Relaxed structures from a DFT study of interstitial N in BaTiO3 (P4mm)

They can include metastable forms and reference structures, such as a clean host or a free molecule. Learned potentials proposed many of the starting structures, and made any amorphous part.

A periodic cell (Ba12NO36Ti12, charge -1), relaxed in r2SCAN:
61
Lattice="-3.972 -7.944 -4.1134 3.972 -7.944 4.1134 -7.944 3.972 4.1134" pbc="T T T"
N -3.945 -5.974 -2.692
Ti -5.877 -5.983 -2.199
O -3.957 -9.953 -2.014
O -5.902 -7.947 -2.025
O -2.003 -7.934 -2.04
O -2 -3.992 -2.041
O -3.991 -5.98 -1.297
Ba -7.91 -3.996 -0.061
O -5.945 -9.952 0.115
O -1.954 -9.942 0.101
Ba -3.964 -8.079 0.07
O -9.917 -5.977 0.073
O -6.05 -5.97 0.133
O -1.886 -5.973 0.127
Ba -3.953 -3.879 0.071
O -5.931 -2.001 0.105
O -1.962 -2.009 0.117
Ti -9.917 -5.989 1.927
Ti -5.935 -5.962 1.935
Ti -1.97 -5.981 1.935
Ti -9.99 -2.031 1.906
Ti -5.987 -9.96 2.03
Ti -1.978 -9.973 1.958
Ti -5.992 -1.989 1.972
Ti -1.967 -1.991 1.988
O -1.917 -11.947 2.087
O -7.918 -9.952 2.103
O -3.9 -9.984 2.077
O 0.04 -9.934 2.096
O -5.943 -7.958 2.093
O -1.96 -7.965 2.106
O -9.914 -7.924 2.061
O -3.966 -5.973 2.067
O 0.009 -5.971 2.08
O -7.966 -5.922 2.078
O -5.932 -3.981 2.115
O -1.969 -3.988 2.115
O -7.909 -2 2.054
O -3.931 -1.976 2.12
O -5.94 -0.024 2.1
O -3.969 1.96 2.051
Ba -7.952 -7.874 3.982
O -5.815 -9.959 4.074
Ba -3.946 -7.966 4.059
Ba 0.017 -7.965 4.079
O 1.869 -5.973 4.08
Ba -7.946 -3.979 4.071
Ba -3.959 -3.979 4.079
Ba 0.012 -3.989 4.08
Ba -7.944 -0.032 4.076
Ba -3.947 -0.032 4.072
O -5.953 -5.976 4.187
O -1.972 -5.986 4.192
O -5.955 -1.995 4.213
Ti -5.956 -6.021 6.033
Ti -1.933 -5.986 6.034
Ti -5.987 -2.04 6.12
O -3.971 -6.022 6.157
O -5.942 -3.984 6.176
O -1.976 -4.015 6.187
Ba -3.978 -4.096 8.108

A periodic cell (Ba12NO36Ti12, charge +1, atomic moments summing to 1.6 μB), relaxed in r2SCAN:
61
Lattice="-3.972 -7.944 -4.1134 3.972 -7.944 4.1134 -7.944 3.972 4.1134" pbc="T T T"
Ti -5.976 -5.941 -2.156
O -1.985 -11.835 -2.036
O -3.956 -9.891 -2.034
O -5.962 -7.936 -2.021
O -1.995 -7.858 -1.98
O -7.927 -5.956 -2.021
O -3.982 -5.938 -1.911
O -1.987 -3.903 -1.836
Ti -2.017 -5.986 -1.69
Ba -0.167 -11.797 -0.026
Ba -0.007 -7.96 0.04
Ba -4.019 -7.928 0.01
Ba -7.832 -4.056 0.006
Ba -4.038 -3.934 0.041
Ba -0.007 -3.93 0.034
O -1.964 -13.875 0.108
O -2.008 -9.878 0.108
O -1.992 -5.957 0.142
O -9.934 -5.882 0.075
O -6.008 -1.976 0.128
O -2 -1.948 0.107
O -5.96 -5.982 0.157
Ti -6.043 -9.865 1.759
Ti 1.908 -9.993 2.013
O -3.969 -9.916 2.028
Ti -2.087 -9.896 1.972
Ti -9.994 -5.951 1.957
Ti -6.016 -5.925 2.006
Ti -2.06 -1.952 1.962
Ti -6.02 -1.917 1.985
O -1.985 -11.901 2.115
O -7.912 -9.912 2.051
O 0.013 -9.906 2.116
O -5.967 -7.999 2.103
O -1.986 -7.937 2.124
O 1.998 -7.888 2.108
O -3.957 -5.965 2.135
O -7.942 -5.936 2.111
O 0.021 -5.934 2.115
O -5.978 -3.999 2.137
O -1.99 -3.981 2.108
O -7.987 -1.961 2.134
O -3.987 -1.982 2.094
O -5.973 -0.021 2.105
Ti -2.054 -5.929 2.168
O -5.826 -10.443 3.736
Ba 3.882 -7.96 4.108
Ba -3.952 -7.9 4.124
Ba -0.025 -7.934 4.108
O -1.99 -5.989 4.14
Ba -4.045 -3.969 4.081
Ba 0.003 -3.957 4.078
O -2.009 -1.96 4.068
Ba -4.026 0.049 4.055
O -5.973 -6 4.242
O -5.981 -1.965 4.222
N -6.141 -9.505 4.496
O -1.989 -4.024 6.004
Ti -2.031 -5.867 6.102
Ti -6.021 -2.021 6.075
O -3.931 -5.945 6.208

A periodic cell (Ba12NO36Ti12, charge +3), relaxed in r2SCAN:
61
Lattice="-3.972 -7.944 -4.1134 3.972 -7.944 4.1134 -7.944 3.972 4.1134" pbc="T T T"
O -3.722 -5.94 -2.256
Ti -6.151 -5.969 -2.19
O -1.991 -11.864 -2.047
O -3.947 -9.876 -2.041
O -5.902 -7.862 -2.026
O -1.942 -7.875 -1.967
O -7.961 -5.921 -2.031
O -1.935 -4.04 -1.953
Ti -1.657 -5.927 -1.663
O -5.957 -9.902 0.031
Ba -3.984 -7.945 0.012
Ba -7.938 -3.956 -0.027
Ba -3.968 -3.959 0.003
O -2.02 -13.869 0.095
O -2.041 -9.865 0.147
Ba 0.056 -7.973 0.06
O -1.948 -5.952 0.123
O -9.938 -5.894 0.074
O -5.906 -5.931 0.057
O -5.942 -1.973 0.118
O -2.018 -2.023 0.111
N 0.555 -13.88 0.617
Ti -6.037 -9.933 1.829
Ti -5.97 -5.947 1.911
Ti -9.981 -5.843 1.917
Ti -2.069 -9.962 1.998
O -7.917 -5.886 2.029
Ti -5.853 -1.993 1.959
Ti -1.996 -2.024 1.966
O -5.974 -11.875 2.102
O -1.943 -11.904 2.108
O 0.018 -9.959 2.085
O -7.919 -9.909 2.079
O 1.978 -7.999 2.068
O -5.958 -7.938 2.105
O -1.97 -7.904 2.142
O -3.929 -5.949 2.092
O 0.024 -5.941 2.107
O -5.914 -3.95 2.097
O -1.964 -3.926 2.118
O -3.95 -1.952 2.102
O -5.928 0.041 2.095
O -3.989 -9.915 2.152
Ti -2.014 -6.004 2.156
O -7.842 -1.978 2.156
Ba -8.099 -7.656 3.93
Ba 0.007 -7.958 4.07
Ba -3.997 -7.949 4.1
Ba -4.014 -3.975 4.083
Ba -0.008 -3.945 4.079
Ba -3.985 0.036 4.077
O -5.961 -5.994 4.204
O -1.989 -5.944 4.161
O -5.942 -1.965 4.239
Ba -7.884 0.046 4.174
O -6.136 -9.922 4.477
Ti -6.045 -5.991 6.044
Ti -2.055 -5.977 6.069
Ti -5.987 -1.934 6.081
O -3.939 -6.002 6.156
Ba -4.135 -4.201 8.049

A periodic cell (Ba12NO36Ti12, atomic moments summing to 0.8 μB), relaxed in r2SCAN:
61
Lattice="-3.972 -7.944 -4.1134 3.972 -7.944 4.1134 -7.944 3.972 4.1134" pbc="T T T"
Ti -6.009 -5.927 -2.137
O -1.983 -11.846 -2.013
O -3.948 -9.895 -2.007
O -5.964 -7.928 -1.996
O -1.99 -7.871 -1.968
O -7.928 -5.96 -2.012
O -3.969 -5.936 -1.961
O -1.996 -3.905 -1.899
Ti -2.059 -5.98 -1.829
Ba -0.09 -11.84 -0.008
O -5.974 -9.9 0.046
Ba -4.018 -7.931 0.011
Ba -0.009 -7.942 0.022
Ba -7.843 -4.019 0.012
Ba -4.018 -3.924 0.027
Ba -0.016 -3.935 0.018
Ba -0.16 -0.058 0.019
O -1.988 -13.871 0.12
O -2.01 -9.89 0.125
O -9.938 -5.893 0.091
O -5.95 -5.931 0.108
O -1.988 -5.926 0.121
O -5.982 -1.965 0.122
O -2.02 -1.983 0.152
Ti -6.027 -9.83 1.938
Ti -9.997 -5.952 1.95
Ti -2.059 -9.882 1.979
O -5.958 -7.883 2.022
Ti -6.017 -5.932 1.976
Ti -2.08 -1.958 2.028
Ti -6.047 -1.928 1.988
O -1.987 -11.898 2.11
O -7.935 -9.875 2.091
O -3.977 -9.891 2.108
O 0.005 -9.902 2.119
O -1.982 -7.938 2.105
O 1.984 -7.894 2.121
O -7.936 -5.918 2.107
O -3.946 -5.938 2.117
Ti -2.042 -5.916 2.101
O 0.021 -5.927 2.116
O -5.959 -3.968 2.127
O -1.985 -3.976 2.136
O -7.947 -1.969 2.145
O -3.969 -1.979 2.126
O -5.96 -0.024 2.115
O -5.984 -10.703 3.705
Ba -3.961 -7.88 4.118
Ba -0.029 -7.937 4.108
O -1.982 -6.02 4.135
Ba -4.028 -3.948 4.108
Ba -0.016 -3.938 4.09
Ba -4.019 0.032 4.088
O -5.975 -5.966 4.237
O -5.976 -1.963 4.236
N -5.992 -9.561 4.366
O -1.987 -4.073 5.936
Ti -6.023 -6.008 6.1
Ti -2.035 -5.875 6.072
Ti -6.013 -2.003 6.087
O -3.96 -5.954 6.214

A periodic cell (Ba12NO36Ti12, charge +2, atomic moments summing to 0.8 μB), relaxed in r2SCAN:
61
Lattice="-3.972 -7.944 -4.1134 3.972 -7.944 4.1134 -7.944 3.972 4.1134" pbc="T T T"
Ti -6.114 -5.977 -2.187
O -3.755 -5.948 -2.162
O -1.983 -11.879 -2.037
O -3.952 -9.887 -2.039
O -5.935 -7.883 -2.017
O -7.943 -5.924 -2.027
O -1.915 -7.931 -1.941
O -1.907 -3.985 -1.93
Ti -1.716 -5.909 -1.727
Ba -3.981 -7.933 -0.016
Ba -3.974 -3.969 -0.021
Ba -7.966 -3.942 -0.029
O -2.038 -13.876 0.098
O -5.956 -9.905 0.053
O -2.045 -9.87 0.149
Ba 0.048 -7.963 0.053
O -9.934 -5.905 0.072
O -5.911 -5.929 0.053
O -1.947 -5.949 0.095
Ba 0.058 -3.934 0.061
O -5.949 -1.97 0.112
O -2.022 -2.015 0.121
N 0.524 -13.872 0.619
Ti -6.031 -9.937 1.862
Ti -5.972 -5.958 1.906
Ti -9.974 -5.844 1.926
Ti -2.072 -9.966 1.996
O -7.9 -5.896 2.016
Ti -5.869 -2.003 1.956
Ti -2 -2.02 1.97
O -5.963 -11.879 2.082
O -1.966 -11.89 2.11
O -7.919 -9.911 2.065
O -3.988 -9.907 2.146
O 0.026 -9.946 2.088
O 1.991 -7.975 2.081
O -5.954 -7.925 2.087
O -1.97 -7.899 2.13
Ti -2.011 -6.006 2.134
O -3.929 -5.941 2.086
O 0.019 -5.941 2.098
O -5.923 -3.94 2.095
O -1.97 -3.926 2.115
O -3.962 -1.96 2.106
O -5.932 0.043 2.091
O -7.868 -1.972 2.153
Ba -8.075 -7.672 3.96
Ba -4.015 -7.96 4.092
Ba 0.006 -7.962 4.072
Ba -4.008 -3.978 4.082
Ba -0.004 -3.949 4.077
Ba -3.99 0.028 4.075
O -5.955 -5.979 4.212
O -1.979 -5.949 4.15
O -5.946 -1.967 4.233
O -6.082 -9.93 4.466
Ti -6.033 -5.984 6.058
O -3.921 -5.989 6.145
Ti -2.044 -5.979 6.062
Ti -5.977 -1.941 6.082
Ba -4.103 -4.183 8.079

A periodic cell (Ba12NO36Ti12, charge +3), relaxed in r2SCAN:
61
Lattice="-3.972 -7.944 -4.1134 3.972 -7.944 4.1134 -7.944 3.972 4.1134" pbc="T T T"
Ba -3.961 -7.931 -4.092
Ti -5.881 -6.001 -2.055
O -2.009 -11.885 -1.965
O -4.01 -9.934 -1.974
O -2.021 -7.906 -1.979
O -5.94 -7.948 -1.919
O -7.981 -5.94 -1.927
O -3.988 -5.943 -1.93
O -2.084 -3.892 -1.949
Ba -0.023 -11.907 -0.016
Ba -3.967 -7.959 0.006
O -5.968 -1.969 0.046
O -5.991 -9.937 0.136
O -9.971 -5.968 0.145
O -5.948 -5.984 0.137
Ba -8.024 -4.022 0.071
Ba -3.971 -3.976 0.059
O -2.023 -1.954 0.14
O -1.973 -13.885 0.224
O -2.042 -9.974 0.239
O -1.963 -5.984 0.193
Ti -5.942 -1.929 1.927
Ti -6.1 -9.897 1.971
Ti -9.96 -6.031 1.977
Ti -5.969 -5.981 1.962
Ti 1.906 -6.028 1.983
Ti -1.992 -5.785 2.014
Ti -9.954 -1.998 1.972
Ti -1.963 -1.949 1.999
O -6 -11.939 2.126
Ti -2.311 -10.215 2.055
O -7.967 -9.909 2.142
O -0.231 -9.675 2.144
N -0.496 -8.423 2.104
O -1.754 -8.15 2.146
O -5.972 -7.951 2.141
O -7.952 -5.968 2.113
O -3.915 -6.041 2.145
O -5.923 -3.992 2.075
O -2.013 -3.958 2.127
O -3.991 -1.979 2.116
O -7.961 -1.941 2.073
O -5.967 -0.028 2.12
O -2.003 -11.977 2.213
O -4.072 -9.95 2.175
O 2.015 -7.93 2.177
O -0.01 -5.917 2.171
Ba -7.878 -3.9 3.803
Ba -4.013 -3.953 4.096
Ba -0.042 -4 4.083
Ba -7.934 -0.012 4.097
Ba -4.019 -0.01 4.147
Ba -4.022 -7.933 4.155
O -1.981 -5.99 4.236
O -6.01 -9.907 4.265
O -6.005 -5.927 4.301
O -5.985 -1.995 4.262
Ba 0.105 -7.819 4.454
Ti -5.787 -5.949 6.133
Ti -1.939 -5.891 6.106
O -3.975 -5.977 6.24

A periodic cell (Ba12NO36Ti12, charge +3), relaxed in r2SCAN:
61
Lattice="-3.972 -7.944 -4.1134 3.972 -7.944 4.1134 -7.944 3.972 4.1134" pbc="T T T"
Ti -6.037 -5.888 -2.102
O -2.021 -7.879 -2.009
Ti -2.117 -5.985 -1.955
O -7.964 -5.944 -1.983
O -1.995 -3.905 -1.97
O -5.957 -8.023 -1.937
O -3.989 -5.934 -1.932
Ba -4.031 -7.982 0.012
Ba -0.061 -7.961 -0.025
Ba -4.022 -3.948 0.005
O -2.014 -1.954 0.043
Ba -0.142 -11.797 0.099
O -2.037 -5.97 0.066
O -9.93 -5.905 0.056
Ba -7.954 -3.976 0.109
O -5.983 -1.973 0.124
Ba -0.066 0.008 0.057
O -1.981 -13.939 0.183
O -2.095 -9.929 0.184
O -5.992 -5.951 0.156
O -5.697 -10.184 0.565
N -4.883 -10.986 1.476
Ti -2.025 -1.965 1.838
Ti -9.982 -5.994 1.895
Ti -1.915 -9.894 2.015
O -9.878 -7.897 1.996
O -0.002 -6.063 1.992
Ti -6.036 -5.872 1.996
Ti -2.097 -5.942 1.961
Ti -6.024 -2.014 1.985
O -0.054 -9.898 2.103
O -2.097 -7.98 2.145
O 2.005 -7.924 2.086
O -3.973 -5.954 2.116
O -7.958 -5.906 2.131
O -1.98 -4.017 2.062
O -5.948 -3.949 2.131
O -7.92 -1.959 2.112
O -3.911 -2.004 2.149
O 0.007 -1.997 2.058
O -5.941 0.034 2.104
O -2.043 -11.921 2.151
O -8.043 -9.867 2.156
O -6.038 -7.857 2.186
O -5.854 -11.69 2.254
O -4.217 -10.019 2.278
Ti -6.294 -9.617 2.464
Ba 0.158 -4.16 3.723
Ba -0.023 -7.938 4.082
Ba -3.939 -3.971 4.097
Ba -7.963 -0.008 4.062
Ba -3.989 0.007 4.083
Ba -3.979 -7.904 4.172
O -5.961 -5.931 4.234
O -1.971 -5.915 4.248
O -5.942 -2.002 4.158
O -6.102 -9.806 4.287
Ti -6.038 -2.096 5.969
Ti -1.959 -6.064 6.096
Ti -5.908 -5.98 6.068
O -3.943 -5.889 6.219

A periodic cell (Ba12NO36Ti12, charge +2, atomic moments summing to 0.8 μB), relaxed in r2SCAN:
61
Lattice="-3.972 -7.944 -4.1134 3.972 -7.944 4.1134 -7.944 3.972 4.1134" pbc="T T T"
Ti -2.239 -6.208 -2.158
Ti -6.074 -5.94 -2.16
O -1.991 -8.006 -1.958
O -7.947 -5.959 -2.004
O -4.025 -5.999 -1.985
O -1.957 -11.943 -1.945
O -4 -9.929 -1.946
Ba -4.026 -7.99 0.022
Ba 0.001 -7.946 0.015
Ba -7.957 -3.979 -0.045
Ba -3.981 -3.986 0
O -1.999 -13.931 0.111
O -5.994 -9.958 0.115
O -1.965 -9.968 0.102
O -5.992 -5.95 0.115
O -2.013 -5.997 0.097
O -5.977 -1.989 0.141
O -1.983 -2.018 0.125
O -9.919 -5.966 0.183
Ba 0.077 -3.891 0.286
Ti -2.007 -9.957 1.935
Ti -5.968 -5.968 1.943
Ti -1.967 -5.927 1.924
Ti -6.005 -10.011 1.956
Ti -9.861 -6.009 2.02
Ti -5.821 -1.987 1.973
Ti -1.944 -1.941 1.981
O -1.978 -11.951 2.111
O -5.967 -11.915 2.107
O -3.952 -9.966 2.075
O 0.074 -10.038 2.115
O -1.934 -8.006 2.071
O 1.97 -7.968 2.107
O -5.987 -7.937 2.092
O -7.959 -5.961 2.14
O 0 -5.977 2.108
O -4.002 -5.927 2.059
O -1.991 -4.022 2.115
O -6.047 -3.927 2.126
O -3.987 -2.028 2.105
N -8.406 -0.499 2.052
O -5.904 -0.01 2.142
O -2.015 -0.04 2.118
O -8.14 -1.837 2.151
O -9.759 -0.212 2.16
Ba -3.93 -7.907 3.786
Ba -7.928 -7.967 4.091
Ba -0.019 -7.952 4.075
Ba -3.974 -4.001 4.073
Ba -0.038 -3.998 4.119
Ba -3.966 -0.004 4.107
O -6.015 -10.002 4.245
O -2.006 -5.992 4.231
O -5.971 -1.982 4.246
O -5.939 -5.991 4.257
Ti -2.066 -6.041 6.065
Ti -5.969 -5.848 6.082
Ti -5.941 -1.971 6.091
O -3.965 -5.936 6.249
O -3.99 -2.02 6.223
Ba -4.01 -4.027 8.177

A periodic cell (Ba12NO36Ti12, charge +1, atomic moments summing to 1.6 μB), relaxed in r2SCAN:
61
Lattice="-3.972 -7.944 -4.1134 3.972 -7.944 4.1134 -7.944 3.972 4.1134" pbc="T T T"
Ba -3.956 -7.997 -4.056
Ti -2.048 -10.029 -2.083
O -3.954 -9.932 -1.977
O -5.94 -7.955 -1.969
O -1.964 -7.917 -1.989
O -7.897 -5.984 -1.97
O -3.936 -5.958 -1.986
O -1.96 -3.919 -2.012
Ti -5.988 -5.965 -1.936
O -1.97 -11.852 -1.773
Ba -3.98 -7.965 0.018
Ba -0.108 -8.011 0.019
Ba -7.869 -7.897 0.015
O -5.933 -5.99 0.048
Ba -7.994 -3.995 -0.009
Ba -3.951 -3.989 -0.013
Ba -0.126 -3.914 -0.006
O -1.971 -13.933 0.141
Ba -4.024 -11.904 0.06
Ba 0.009 -11.905 0.053
O -5.987 -9.949 0.147
O -1.988 -9.907 0.132
O -1.953 -5.96 0.129
O -1.992 -1.968 0.135
O -9.926 -6.037 0.152
Ti -6.007 -1.954 1.781
Ti -6.037 -9.893 2.009
Ti -2.065 -9.949 1.987
Ti -2.012 -5.988 1.979
Ti -5.993 -5.896 2.025
O -5.937 -4.046 1.956
Ti -9.96 -2.056 1.98
Ti -2.046 -1.999 1.992
O -1.962 -11.941 2.114
O -3.951 -9.952 2.117
O 0.056 -9.914 2.1
O -5.945 -7.985 2.123
O -1.966 -7.944 2.127
O 2.016 -7.886 2.145
O -7.884 -5.968 2.113
O -3.931 -5.977 2.117
O -1.964 -3.977 2.134
O -7.903 -1.997 2.064
O -3.964 -2.01 2.084
O -5.945 -0.084 2.097
O -5.954 -11.971 2.154
O -7.941 -9.935 2.166
O 0.042 -5.964 2.192
Ti 1.942 -6.018 2.427
N -5.937 -2.427 3.851
O -1.976 -9.948 4.085
Ba -0.029 -7.966 4.147
Ba -4.002 -7.937 4.078
Ba -3.872 -4.057 4.124
O -5.959 -9.937 4.239
O -5.941 -5.917 4.202
O -1.974 -5.99 4.274
O -5.982 -1.412 4.574
Ti -6.007 -5.985 6.088
Ti -2.032 -5.951 6.126
O -3.94 -5.97 6.24

A periodic cell (Ba12NO36Ti12, charge +1, atomic moments summing to 1.6 μB), relaxed in r2SCAN:
61
Lattice="-3.972 -7.944 -4.1134 3.972 -7.944 4.1134 -7.944 3.972 4.1134" pbc="T T T"
Ti -5.979 -5.992 -2.178
O -7.89 -5.948 -2.053
O -1.968 -11.936 -2.021
O -3.926 -9.929 -2.042
O -5.92 -7.926 -2.042
O -3.891 -5.964 -1.999
O -1.96 -4.031 -1.968
O -1.96 -8 -1.873
Ti -2.036 -5.888 -1.698
Ba -7.826 -4.107 -0.06
Ba -0.123 -11.794 -0.004
Ba -3.994 -7.957 -0.01
Ba 0.012 -7.966 0.031
Ba -4.026 -3.933 0.028
Ba 0.023 -3.93 0.036
O -1.933 -13.898 0.089
O -2.017 -9.92 0.15
O -5.911 -5.959 0.093
O -1.993 -5.96 0.135
O -9.911 -5.905 0.07
O -6.011 -1.972 0.122
O -1.967 -1.99 0.072
Ti -6.017 -9.99 1.742
Ti -2.042 -2.006 1.948
Ti -2.078 -9.933 1.996
Ti 1.92 -9.887 1.99
O -5.949 -7.918 1.979
Ti -5.996 -6.042 1.957
Ti -9.974 -5.87 1.956
Ti -6.045 -2.039 1.998
O -5.942 -11.859 2.053
O -1.962 -11.899 2.107
O -4.007 -9.921 2.089
O 0.018 -9.942 2.12
O 2.002 -7.986 2.103
O -1.986 -7.933 2.137
O -7.905 -5.959 2.088
O -3.933 -5.961 2.124
Ti -2.023 -5.97 2.146
O 0.02 -5.97 2.107
O -1.973 -3.979 2.091
O -5.943 -3.942 2.106
O -3.934 -1.968 2.076
O -5.939 0.068 2.093
O -7.887 -1.961 2.259
N -6.272 -9.635 3.808
O -1.968 -1.991 4.046
Ba -0.012 -7.957 4.097
Ba -3.988 -7.936 4.124
Ba -4.036 -3.993 4.07
Ba 0.017 -3.992 4.064
Ba -4.003 0.015 4.052
O -5.961 -5.999 4.234
O -1.987 -5.946 4.168
O -5.958 -1.976 4.2
O -5.562 -10.291 4.585
O -3.972 -1.998 6.049
Ti -5.971 -1.931 6.048
Ti -2.042 -5.994 6.105
O -3.925 -5.951 6.202
Ba -4.003 -3.981 8.191

A periodic cell (Ba12NO36Ti12, atomic moments summing to 0.7 μB), relaxed in r2SCAN:
61
Lattice="-3.972 -7.944 -4.1134 3.972 -7.944 4.1134 -7.944 3.972 4.1134" pbc="T T T"
Ti -5.993 -5.957 -2.152
O -2.002 -11.925 -2
O -4.004 -9.928 -2.008
O -5.967 -7.9 -2.001
O -7.933 -5.924 -2.004
O -3.951 -5.914 -2.008
Ti -2.023 -5.882 -1.952
O -1.997 -3.884 -1.91
O -1.993 -8.055 -1.705
Ba -0.107 -11.845 -0.015
O -5.986 -9.888 0.034
Ba -4.011 -7.922 0
Ba -0.014 -7.933 0.016
Ba -7.822 -4.038 -0.033
Ba -4.014 -3.932 0.021
Ba -0.01 -3.907 0.012
O -2.004 -13.874 0.115
O -9.945 -5.873 0.13
O -5.942 -5.942 0.121
O -2 -5.893 0.084
O -2.044 -1.968 0.139
O -5.984 -1.937 0.126
O -2.021 -9.966 0.157
O -9.958 -2.834 0.473
Ti -6.014 -9.928 1.898
Ti -2.056 -9.918 1.978
Ti 1.904 -9.923 1.972
Ti -6.004 -5.992 1.982
Ti -9.982 -5.868 1.998
Ti -2.027 -5.933 1.99
Ti -6.001 -1.983 1.984
Ti -2.039 -1.979 2
O -5.962 -11.851 2.079
O -1.975 -11.892 2.135
O -7.951 -9.91 2.082
O -3.978 -9.904 2.107
O -0.009 -9.894 2.113
O -5.962 -7.891 2.061
O -1.998 -7.896 2.108
O 1.959 -7.918 2.102
O -7.926 -5.95 2.107
O -3.96 -5.918 2.117
O -0.025 -5.925 2.103
O -5.979 -3.909 2.124
O -2.011 -3.946 2.124
O -7.985 -1.929 2.111
O -4.005 -1.943 2.126
O -5.978 0.066 2.127
N -5.973 -9.58 4.057
Ba 3.787 -8.002 4.075
Ba -3.931 -7.855 4.107
Ba -0.039 -7.917 4.107
Ba -4.014 -3.957 4.09
Ba -0.027 -3.955 4.096
Ba -4.016 0.045 4.087
O -5.976 -5.958 4.221
O -1.989 -5.916 4.226
O -5.992 -1.949 4.218
Ti -2.033 -5.926 6.097
Ti -6.004 -1.934 6.076
O -3.961 -5.912 6.215

A periodic cell (Ba12NO36Ti12, atomic moments summing to 0.8 μB), relaxed in r2SCAN:
61
Lattice="-3.972 -7.944 -4.1134 3.972 -7.944 4.1134 -7.944 3.972 4.1134" pbc="T T T"
Ba -3.903 -7.936 -4.009
Ti -5.991 -5.976 -2.066
O -1.964 -11.936 -1.96
O -3.933 -9.947 -1.968
O -5.919 -7.951 -1.979
O -1.983 -7.969 -1.99
O -3.921 -5.959 -1.952
O -1.963 -3.987 -1.98
O -7.92 -5.958 -1.937
Ba -0.124 -7.958 -0.06
Ba -3.959 -11.933 0.034
Ba -0.019 -11.926 0.019
Ba -4 -7.952 0.037
Ba -7.911 -7.924 0.005
Ba -7.917 -3.977 0.025
Ba -4.002 -3.991 0.048
Ba -0.009 -3.973 0.007
O -5.926 -9.966 0.133
O -1.968 -5.971 0.124
O -1.97 -13.828 0.236
O -1.977 -9.948 0.16
O -9.935 -5.976 0.152
O -5.937 -5.969 0.17
O -1.967 -2.081 0.154
O -5.935 -1.995 0.173
Ti -2.03 -9.964 2.017
Ti -5.988 -9.925 1.985
Ti -2.001 -6 1.98
Ti -9.959 -5.948 2.001
Ti -9.967 -1.965 2.008
Ti -2.001 -2.014 1.98
O -3.936 -9.948 2.148
O 0.076 -9.909 2.126
O -5.957 -8.028 2.096
O -7.943 -5.98 2.128
O -3.908 -5.978 2.122
O 0.072 -6.006 2.108
Ti -5.995 -5.95 2.108
O -1.912 -4.005 2.133
O -7.921 -1.997 2.138
Ti -6.004 -1.968 2.058
O -3.918 -1.998 2.138
O -5.959 0.014 2.134
O -5.927 -11.941 2.171
O -1.937 -11.884 2.196
O -1.949 -7.947 2.151
O -5.943 -3.99 2.191
N 1.987 -7.902 2.633
Ba -3.838 -3.98 4.02
Ba -3.955 -7.965 4.11
O -5.94 -6.15 4.087
Ba -0.089 -7.947 4.237
O -5.932 -1.86 4.17
O -5.952 -9.934 4.266
O -1.96 -5.954 4.272
O -5.933 -4.109 5.443
Ti -5.984 -6.006 6.14
Ti -2.019 -5.929 6.132
Ti -5.969 -1.896 6.058
O -3.974 -5.928 6.242
O -3.972 -2.048 6.227

A periodic cell (Ba12NO36Ti12, charge -1), relaxed in r2SCAN:
61
Lattice="-3.972 -7.944 -4.1134 3.972 -7.944 4.1134 -7.944 3.972 4.1134" pbc="T T T"
Ti -5.973 -5.953 -2.191
O -3.965 -9.91 -2.059
O -5.94 -7.941 -2.066
O -3.949 -5.943 -2.068
O -1.988 -11.856 -1.959
Ba -3.969 -7.957 -0.083
Ba -8 -3.973 -0.106
Ba -3.922 -3.943 -0.132
Ba -0.153 -7.946 0.027
O -5.942 -6.043 0.003
O -1.974 -13.889 0.07
O -5.954 -9.917 0.063
O -1.998 -9.916 0.087
O -9.935 -5.972 0.069
O -1.983 -5.923 0.057
O -1.968 -1.963 0.053
N -5.931 -4.056 1.617
Ti -5.986 -5.976 1.846
Ti -6.008 -9.9 1.93
Ti -9.937 -5.984 1.939
Ti -2.049 -5.938 1.925
Ti -9.935 -1.994 1.901
Ti -5.975 -1.964 1.896
Ti -2.008 -1.971 1.899
Ti -2.052 -9.924 2.007
O 0.049 -9.909 2.036
O -7.936 -1.953 1.998
O -3.959 -1.963 2.022
O -5.95 0.033 2.02
O -3.953 -13.896 2.05
O -5.956 -11.914 2.065
O -1.975 -11.921 2.078
O -7.919 -9.909 2.076
O -3.957 -9.929 2.053
O -5.942 -7.988 2.062
O -1.981 -7.903 2.054
O -7.953 -5.979 2.056
O -3.93 -5.976 2.06
O 0.012 -5.933 2.089
O -9.923 -3.936 2.061
O -1.974 -3.943 2.066
O -5.99 -3.555 2.912
O -1.979 -9.829 4.025
Ba -3.984 -7.928 4.033
Ba 0 -7.93 4.041
Ba -7.978 0.021 4.043
Ba -3.971 0.007 4.019
Ba -7.966 -7.918 4.063
O -5.944 -5.957 4.146
Ba -3.87 -3.955 4.108
Ba 0 -3.948 4.059
O -5.964 -9.921 4.16
O -1.977 -5.936 4.169
O -5.969 -1.721 4.284
Ti -2.006 -5.961 6.029
Ti -5.989 -5.939 5.981
O -5.924 -7.914 6.139
O -5.94 -3.934 6.141
Ti -6.013 -1.965 6.057
O -3.942 -5.936 6.16
Ba -3.984 -3.965 8.162
